Relaxed structures: KH

In KH, one K atom in 16 was replaced by Na, Rb or Cs. All runs used one cell of 32 atoms, in which the atoms and the lattice relaxed.

Na substituting for K in KH (Fm-3m), 1 in 16, relaxed in r2SCAN (VASP):
{"group": "Im-3m", "cell": {"a": 11.214}, "sites": [["H", "8c", 0.25, 0.25, 0.25], ["H", "12d", 0, 0.25, 0.5], ["H", "12e", 0, 0, 0.2366], ["K", "6b", 0, 0, 0.5], ["K", "24h", 0, 0.2473, 0.2473], ["Na", "2a", 0, 0, 0]]}

Na substituting for K in KH (Fm-3m), 1 in 16, relaxed in PBEsol (Quantum ESPRESSO):
{"group": "Im-3m", "cell": {"a": 11.065}, "sites": [["H", "8c", 0.25, 0.25, 0.25], ["H", "12d", 0, 0.25, 0.5], ["H", "12e", 0, 0, 0.2373], ["K", "6b", 0, 0, 0.5], ["K", "24h", 0, 0.2475, 0.2475], ["Na", "2a", 0, 0, 0]]}

Rb substituting for K in KH (Fm-3m), 1 in 16, relaxed in r2SCAN (VASP):
{"group": "Im-3m", "cell": {"a": 11.355}, "sites": [["H", "8c", 0.25, 0.25, 0.25], ["H", "12d", 0, 0.25, 0.5], ["H", "12e", 0, 0, 0.256], ["K", "6b", 0, 0, 0.5], ["K", "24h", 0, 0.2512, 0.2512], ["Rb", "2a", 0, 0, 0]]}

Rb substituting for K in KH (Fm-3m), 1 in 16, relaxed in PBEsol (Quantum ESPRESSO):
{"group": "Im-3m", "cell": {"a": 11.2}, "sites": [["H", "8c", 0.25, 0.25, 0.25], ["H", "12d", 0, 0.25, 0.5], ["H", "12e", 0, 0, 0.2558], ["K", "6b", 0, 0, 0.5], ["K", "24h", 0, 0.2511, 0.2511], ["Rb", "2a", 0, 0, 0]]}

Cs substituting for K in KH (Fm-3m), 1 in 16, relaxed in r2SCAN (VASP):
{"group": "Im-3m", "cell": {"a": 11.417}, "sites": [["Cs", "2a", 0, 0, 0], ["H", "8c", 0.25, 0.25, 0.25], ["H", "12d", 0, 0.25, 0.5], ["H", "12e", 0, 0, 0.2634], ["K", "6b", 0, 0, 0.5], ["K", "24h", 0, 0.2526, 0.2526]]}

Cs substituting for K in KH (Fm-3m), 1 in 16, relaxed in PBEsol (Quantum ESPRESSO):
{"group": "Im-3m", "cell": {"a": 11.25}, "sites": [["Cs", "2a", 0, 0, 0], ["H", "8c", 0.25, 0.25, 0.25], ["H", "12d", 0, 0.25, 0.5], ["H", "12e", 0, 0, 0.2627], ["K", "6b", 0, 0, 0.5], ["K", "24h", 0, 0.2524, 0.2524]]}
